Relaxed structures: HfTiN2

Films of HfTiN2 with (010) faces were cut to different thicknesses. Each has the bulk's composition, and bare surfaces. The in-plane lattice was held at the bulk's, and all atoms relaxed.

The (010) surface of HfTiN2 (Pmmn), 4.4 Å film, relaxed in r2SCAN (VASP):
8
Lattice="6.206 0 0 0 3.115 0 0 0 15.1866" pbc="T T F"
N 2.341 0 6.383
Hf 0.816 1.557 6.511
N 5.41 0 6.569
Ti 3.802 1.557 6.656
Ti 2.404 0 8.531
N 0.796 1.557 8.617
Hf 5.39 0 8.676
N 3.865 1.557 8.804

The (010) surface of HfTiN2 (Pmmn), 6.6 Å film, relaxed in r2SCAN (VASP):
12
Lattice="6.206 0 0 0 3.115 0 0 0 17.3732" pbc="T T F"
N 2.35 0 6.431
N 5.424 0 6.425
Hf 0.801 1.557 6.575
Ti 3.857 1.557 6.678
Ti 2.386 0 8.687
Hf 5.374 0 8.687
N 0.804 1.557 8.687
N 3.839 1.557 8.687
Ti 3.857 1.557 10.696
Hf 0.801 1.557 10.798
N 2.35 0 10.942
N 5.424 0 10.948

The (010) surface of HfTiN2 (Pmmn), 8.7 Å film, relaxed in r2SCAN (VASP):
16
Lattice="6.206 0 0 0 3.115 0 0 0 19.5599" pbc="T T F"
N 5.422 0 6.444
N 2.354 0 6.467
Hf 0.797 1.557 6.549
Ti 3.877 1.557 6.665
N 0.797 1.557 8.63
Ti 2.399 0 8.713
Hf 5.366 0 8.698
N 3.837 1.557 8.712
N 2.369 0 10.848
Ti 3.807 1.557 10.847
N 5.408 0 10.93
Hf 0.84 1.557 10.862
Ti 2.329 0 12.895
Hf 5.409 0 13.011
N 0.784 1.557 13.116
N 3.852 1.557 13.093

The (010) surface of HfTiN2 (Pmmn), 8.7 Å film, relaxed in PBEsol (VASP):
16
Lattice="6.1597 0 0 0 3.0915 0 0 0 19.5599" pbc="T T F"
N 2.351 0 6.486
N 5.364 0 6.454
Hf 0.788 1.546 6.563
Ti 3.846 1.546 6.689
N 0.804 1.546 8.635
Ti 2.366 0 8.725
Hf 5.336 0 8.709
N 3.797 1.546 8.711
N 2.362 0 10.849
Ti 3.794 1.546 10.835
N 5.356 0 10.925
Hf 0.824 1.546 10.851
Ti 2.314 0 12.87
Hf 5.371 0 12.997
N 0.796 1.546 13.105
N 3.809 1.546 13.073
